Magnetic moments of Sr4Mn6SO16 (Fmm2)

The starting structure is that of Sr4Al6SO16 (I-43m), with Al replaced by Mn.

VASP relaxed the atoms and the lattice in PBE+U, with PBE PAW potentials (O, S, Mn_pv, Sr_sv), a 520 eV cutoff, Gaussian smearing of 0.05 eV, U = 3.9 eV on Mn d and 4×4×4 k-points along the computed cell's own vectors. r2SCAN was run once at that geometry, with no U, from the same starting spins. The spins are collinear and spin–orbit coupling is left out, so no moment has an orbital part. An atom's moment is the part within a sphere round it, so the atoms' moments needn't add up to the cell's. In a test, such moments on V to Ni lay typically 0.2 to 0.4 μB from measured ordered moments. In a test, a search of spin orders like the one below ended with antiparallel spins for three in four known antiferromagnets, and with parallel ones for seven in eight ferromagnets.

Computing times, on virtual CPUs of a shared server
Method | k-points | Work | Runs | Total CPU time
PBE+U (VASP) | 4×4×4 | 1 cell of 27 atoms, relaxed | 7 | 7 h
r2SCAN (VASP) | 4×4×4 | 1 cell of 27 atoms, fixed geometry | 1 | 2.6 h
A total includes any relaxation, mostly from another method's geometry, and further runs for band edges, spin states, other properties or references, whose cells and meshes can differ.

A machine-learned potential finds that the relaxed structure, once disturbed, distorts and gains about 41 meV per atom or more. The relaxed crystal lies within 0.1 Å of the higher symmetry I-43m. In a test of crystals so near a higher symmetry, about one in twenty had stopped over 1 meV per atom short of its minimum. The PBE+U formation energy is against the pure elements, each relaxed by the same method but with no U on Mn. It includes the fitted corrections of Wang et al. (2021) that the Materials Project uses: −0.687 eV for each O and −1.668 eV for each Mn. In a test on known compounds, such values lay typically 0.05 eV per atom from measured enthalpies, and over 0.18 in one case of ten. It doesn't show whether the crystal is stable against other compounds.

Net spin moment of the 27-atom cell: PBE+U gives 0.00 μB, r2SCAN gives 0.00 μB
Formation energy: PBE+U gives −2.322 eV/atom
Volume: PBE+U gives 15.94 Å³ per atom

In PBE+U the state given has antiparallel spins that cancel, and a gap at the computed k-points. Its spins started with sizes of 5 μB on Mn. The crystal was first relaxed from a start with parallel spins, and two other patterns of signs were then tried at that geometry. The lower lay 20 meV per atom of Mn below the first state, so it was relaxed in its turn and is the one given. The first had parallel spins, with a net moment of 24.00 μB for this cell. An order that wasn't tried may lie lower. The relaxation kept the symmetry of the atoms and their starting spins. Any distortions of under 0.02 Å were then averaged out. The crystal started in the space group I-43m and ended in Fmm2. That change may belong to this one state at 0 K, and need not be seen in a sample.

The crystal is orthorhombic (Fmm2). Its 27-atom cell in JSON:
{"lattice_angstrom": [[-4.7453, 4.7453, 4.7627], [4.7453, -4.7453, 4.7627], [4.7604, 4.7604, -4.7627]], "species": ["O", "O", "O", "O", "O", "O", "O", "O", "O", "O", "O", "O", "O", "O", "O", "O", "S", "Mn", "Mn", "Mn", "Mn", "Mn", "Mn", "Sr", "Sr", "Sr", "Sr"], "fractional": [[0.9997, 0.7207, 0.349], [0.6287, 0.2788, 0.2783], [0.0005, 0.3504, 0.7217], [0.6527, 0.6527, 0.3745], [0.6507, 0.3717, 0.651], [0.3504, 0.0005, 0.7217], [0.2782, 0.2782, 0.6255], [0.7207, 0.9997, 0.349], [0.7192, 0.3499, 0.0], [0.2788, 0.6287, 0.2783], [0.3499, 0.7192, 0.0], [0.8189, 0.8189, 0.8188], [0.1815, 0.9998, 0.0], [0.9998, 0.1815, 0.0], [0.0001, 0.0001, 0.1812], [0.3717, 0.6507, 0.651], [0.0, 0.0, 0.0], [0.2512, 0.4996, 0.7498], [0.7485, 0.2485, 0.5], [0.4996, 0.2512, 0.7498], [0.7498, 0.5014, 0.2502], [0.5014, 0.7498, 0.2502], [0.2485, 0.7485, 0.5], [0.0004, 0.606, 0.0], [0.0005, 0.0005, 0.6083], [0.606, 0.0004, 0.0], [0.3923, 0.3923, 0.3917]]}

Spin moments in μB, in the same order of atoms:
PBE+U: 0.00 0.03 0.03 0.00 0.00 −0.03 0.00 0.00 0.00 −0.03 0.00 0.00 0.00 0.00 0.00 0.00 0.00 3.69 3.71 −3.69 3.69 −3.69 −3.71 0.00 0.00 0.00 0.00
r2SCAN: 0.00 0.09 0.09 0.00 0.00 −0.09 0.00 0.00 0.00 −0.09 0.00 0.00 0.00 0.00 0.00 0.00 0.00 3.50 3.53 −3.50 3.50 −3.50 −3.53 0.00 0.00 0.00 0.00